Tetragonal Sc5Ni3 from first principles

Sc5Ni3 was modelled from Ti5Ni3 (P4/mmm) by replacing Ti by Sc.

PBEsol: plane-wave DFT (our DFT code), gave the structure
HSE06: hybrid DFT (our DFT code), relaxed for itself
HSEsol+SOC: hybrid DFT (our DFT code), relaxed for itself
PET-OMat-S: machine-learned potential, relaxed for itself

Computing times, on virtual CPUs of a shared AMD EPYC server
Method | k-points | One run
PBEsol (our DFT code) | 13×13×3 | 34 s on 1 CPU
r2SCAN (our DFT code) | 13×13×3 | 28 s on 1 CPU
HSEsol+SOC (our DFT code) | 11×11×3 | 1.9 min on 16 CPUs
HSE06 (our DFT code) | 11×11×3 | 35 s on 8 CPUs
PET-OMat-S | n/a | under 1 s on 1 CPU
One run is the wall time to compute the 8-atom cell from scratch, at fixed geometry with those k-points, plus any analysis of its bands, orbitals and charges, which differs between methods.

PBEsol: This metal's shear constants change too much with the k-mesh or smearing to give. The properties listed below are for a state with no moment on Ni. HSE06 tends to make a metal's bands too wide and its moments too large, so a GGA is often nearer to measurement. HSEsol+SOC tends to make a metal's bands too wide and its moments too large, so a GGA is often nearer to measurement. HSEsol is HSE06's screened hybrid on PBEsol in place of PBE. The density of states is a broadened average over interpolated bands, and can be 20% or more from the value at the Fermi level itself.

The crystal is tetragonal (P4/mmm). Its primitive cell in extended XYZ format, in Å:
8
Lattice="3.1357 0 0 0 3.1357 0 0 0 14.3828" pbc="T T T"
Sc 0 0 0
Sc 0 0 3.07
Sc 0 0 11.313
Sc 1.568 1.568 5.679
Sc 1.568 1.568 8.704
Ni 0 0 7.191
Ni 1.568 1.568 1.577
Ni 1.568 1.568 12.806

Property | PBEsol | HSE06 | HSEsol+SOC | PET-OMat-S
Formation energy (eV/atom) | −0.350 | −0.370 | n/a | −0.356
Volume per atom (Å³) | 17.68 | 18.33 | 17.78 | 18.38
Bulk modulus (GPa) | 85 | n/a | n/a | 73
Density of states at E_F (states/eV per atom) | 1.04 | 0.65 | 0.64 | n/a
Highest phonon at Γ (cm⁻¹) | 259 | 240 | n/a | 249

It has no band gap in PBEsol, and the states at the Fermi level are mainly Sc d and Ni d. It has none in HSEsol+SOC or HSE06 either. WC in the program GPAW has no result, as it didn't converge within the allowed steps.

At 0 K, PBEsol finds no imaginary vibration at the zone centre.